K2LaV2O7 (P21/m)

The starting structure is that of Rb2LaNb2O7 (Cmcm), with Nb replaced by V, and Rb replaced by K.

VASP relaxed the atoms and the lattice in PBE+U, with PBE PAW potentials (O, K_sv, V_pv, La), a 520 eV cutoff, Gaussian smearing of 0.05 eV, U = 3.25 eV on V d and 4×4×4 k-points along the computed cell's own vectors. r2SCAN was run once at that geometry, with no U, from the same starting spins. The spins are collinear and spin–orbit coupling is left out, so no moment has an orbital part. An atom's moment is the part within a sphere round it, so the atoms' moments needn't add up to the cell's. In a test, such moments on V to Ni lay typically 0.2 to 0.4 μB from measured ordered moments. In a test, a search of spin orders like the one below ended with antiparallel spins for three in four known antiferromagnets, and with parallel ones for seven in eight ferromagnets.

Computing times, on virtual CPUs of a shared server
Method | k-points | Work | Runs | Total CPU time
PBE+U (VASP) | 4×4×4 | 1 cell of 24 atoms, relaxed | 22 | 22 h
r2SCAN (VASP) | 4×4×4 | 1 cell of 24 atoms, fixed geometry | 1 | 3.1 h
A total includes any relaxation, mostly from another method's geometry, and further runs for band edges, spin states, other properties or references, whose cells and meshes can differ.

The PBE+U formation energy is against the pure elements, each relaxed by the same method but with no U on V. It includes the fitted corrections of Wang et al. (2021) that the Materials Project uses: −0.687 eV for each O and −1.700 eV for each V. In a test on known compounds, such values lay typically 0.05 eV per atom from measured enthalpies, and over 0.18 in one case of ten. It doesn't show whether the crystal is stable against other compounds.

The crystal is monoclinic (P21/m). Its 24-atom cell in JSON:
{"lattice_angstrom": [[0.0, 0.0, -5.5154], [-0.0019, -5.5234, 0.0], [-10.6618, 2.7579, 0.0]], "species": ["O", "O", "O", "O", "O", "O", "O", "O", "O", "O", "O", "O", "O", "O", "K", "K", "K", "K", "V", "V", "V", "V", "La", "La"], "fractional": [[0.2507, 0.7217, 0.9935], [0.7507, 0.28, 0.0068], [0.2507, 0.9443, 0.3567], [0.7507, 0.4174, 0.3565], [0.7507, 0.0574, 0.6436], [0.2507, 0.5843, 0.6438], [0.4929, 0.5984, 0.1763], [0.0085, 0.5984, 0.1763], [0.5085, 0.4032, 0.824], [0.9929, 0.4032, 0.824], [0.4933, 0.0746, 0.1608], [0.008, 0.0746, 0.1608], [0.508, 0.9271, 0.8395], [0.9933, 0.9271, 0.8395], [0.7507, 0.9327, 0.3757], [0.2507, 0.4446, 0.3775], [0.2507, 0.069, 0.6246], [0.7507, 0.557, 0.6228], [0.7507, 0.3434, 0.1921], [0.2507, 0.8448, 0.1947], [0.2507, 0.6583, 0.8082], [0.7507, 0.1569, 0.8056], [0.2507, 0.2543, 0.0], [0.7507, 0.7473, 0.0003]]}

Spin moments in μB, in the same order of atoms:
PBE+U: −0.02 −0.02 −0.01 −0.07 −0.01 −0.07 0.00 0.00 0.00 0.00 0.00 0.00 0.00 0.00 0.00 0.00 0.00 0.00 0.99 0.05 0.99 0.05 0.00 0.00
r2SCAN: −0.02 −0.02 −0.02 −0.08 −0.02 −0.08 0.00 0.00 0.00 0.00 0.01 0.01 0.01 0.01 0.00 0.00 0.00 0.00 0.89 0.14 0.89 0.14 0.00 0.00

Property | Method and value
Net spin moment of the 24-atom cell | PBE+U gives 2.00 μB, r2SCAN gives 1.98 μB
Formation energy | PBE+U gives −2.728 eV/atom
Volume | PBE+U gives 13.53 Å³ per atom

In PBE+U the state given has parallel spins, and a gap at the computed k-points. Its spins started with sizes of 3 μB on V. The crystal was first relaxed from a start with parallel spins, and two other patterns of signs were then tried at that geometry. The first state was taken further. The nearest other had antiparallel spins that cancel, and lay within 1 meV per atom of V of it, above or below. So small a difference leaves the true order open. While the symmetry was kept, the lowest of these states had partly filled d levels and no gap. So it was relaxed again with no symmetry, which lets the d orbitals fill otherwise. That lowered it by 17 meV per atom, and gave the structure and values here. The orders weren't compared again. Any distortions of under 0.02 Å were then averaged out. The crystal started in the space group Cmcm and ended in P21/m. That change may belong to this one state at 0 K, and need not be seen in a sample.